Computed properties of Cu2HfTe3 (P21/m)

This crystal was built from Cu2HfS3 (P21/m; itself a constructed crystal) by replacing S by Te.

The geometry is from PBEsol (our DFT code, 420 eV cutoff) under symmetry constraints. Single-point runs followed with the hybrid HSE06 (VASP). Values from the machine-learned potential PET-OMat-S and r2SCAN (our DFT code) follow a separate relaxation.

Computing times, on virtual CPUs of a shared AMD EPYC server
Method | k-points | One run
PBEsol (our DFT code) | 4×7×3 | 85 s on 1 CPU
r2SCAN (our DFT code) | 4×7×3 | 65 s on 2 CPUs
HSE06 (VASP) | 2×4×1 | not given
PET-OMat-S | n/a | under 1 s on 1 CPU
One run is the wall time to compute the 12-atom cell from scratch, at fixed geometry with those k-points, plus any analysis of its bands, orbitals and charges, which differs between methods.

Spin-orbit coupling is left out of the properties listed below, though the crystal holds Te.

Band gap (eV): PBEsol gives 0.00, HSE06 gives 0.31, r2SCAN gives 0.40
Formation energy (eV/atom): PBEsol gives −0.397, PET-OMat-S gives −0.420, r2SCAN gives −0.496
Volume per atom (Å³): PBEsol gives 23.63, PET-OMat-S gives 25.53, r2SCAN gives 25.46
Bulk modulus (GPa): PBEsol gives 38, PET-OMat-S gives 33
Harmonic-mean electron mass (m_e): r2SCAN gives 0.430
Harmonic-mean hole mass (m_e): r2SCAN gives 0.40

It has no band gap in PBEsol.

A sample of this composition has been made, with a cell that fits C2/m (Keane et al., 1991).

At 0 K, PBEsol finds no imaginary vibration at the zone centre.

The crystal is monoclinic (P21/m). Its primitive cell in POSCAR format:
Cu2HfTe3
1.0
6.5104 0 0.1503
0 3.9726 0
-0.4104 0 10.9533
Te Cu Hf
6 4 2
Direct
0.272 0.75 0.5894
0.728 0.25 0.4106
0.271 0.75 0.247
0.729 0.25 0.753
0.7494 0.75 0.0436
0.2506 0.25 0.9564
0.9987 0.75 0.41
0.0013 0.25 0.59
0.6698 0.75 0.2676
0.3302 0.25 0.7324
0.0255 0.75 0.816
0.9745 0.25 0.184